Crystal record: GeScBiS2Te2 (Pmm2)

GeScBiS2Te2 was modelled from GeSb2S2Te2 (Imm2; itself made from GeSb2Te4 by substitution) by replacing Sb by Bi, then replacing Bi by Sc, then making a 2 + 2 superlattice of Sc and Bi (001) planes (on the ordered crystal's own axes).

Our DFT code relaxed the cell in r2SCAN, with our DFT code's soft PAW datasets, plane waves to 500 eV, Gaussian smearing of 0.1 eV. A copy was also relaxed with PBEsol (our DFT code).

Computing times, on virtual CPUs of a shared Intel Xeon (Granite Rapids) server
Method | k-points | One run
r2SCAN (our DFT code) | 5×5×3 | 3.5 min on 2 CPUs
r2SCAN (VASP) | 5×5×3 | not given
PBEsol (our DFT code) | 5×5×3 | 4.9 min on 1 CPU
One run is the wall time to compute the 14-atom cell from scratch, at fixed geometry with those k-points, plus any analysis of its bands, orbitals and charges, which differs between methods.

An atom moved by 0.9 Å as the cell relaxed, so its bonds may not be those that it was built with. A machine-learned potential finds that this structure, once disturbed, distorts and gains at least 24 meV per atom. The formation energy's elemental references include the S8 molecule. The density of states is a broadened average over interpolated bands, and can be 20% or more from the value at the Fermi level itself.

Orthorhombic, Pmm2 (No. 25), with a = 5.548 Å, b = 6.004 Å, c = 12.300 Å
S 1c (1/2, 0, 0.5488), 1b (0, 1/2, 0.0027), 1a (0, 0, 0.7654), 1d (1/2, 1/2, 0.2036)
Ge 1a (0, 0, 0.9498), 1d (1/2, 1/2, 0.5494)
Bi 1a (0, 0, 0.4863), 1b (0, 1/2, 0.2203)
Sc 1d (1/2, 1/2, 0.0101), 1c (1/2, 0, 0.7543)
Te 1b (0, 1/2, 0.4973), 1c (1/2, 0, 0.9919), 1d (1/2, 1/2, 0.7661), 1a (0, 0, 0.2541)

Property | r2SCAN | PBEsol
Formation energy (eV/atom) | −0.652 | −0.565
Volume per atom (Å³) | 29.26 | 27.66
Density of states within 0.4 eV of E_F (states/eV per atom) | 0.08 | 0.10

It has no band gap in r2SCAN. With 7×7×4 k-points in place of 5×5×3, r2SCAN gives a density of states within 0.4 eV of E_F of 0.10 states/eV per atom.

At 0 K, the machine-learned potential PET-MAD-S 1.6 finds it unstable, with imaginary vibration at the zone centre (down to 131i cm⁻¹).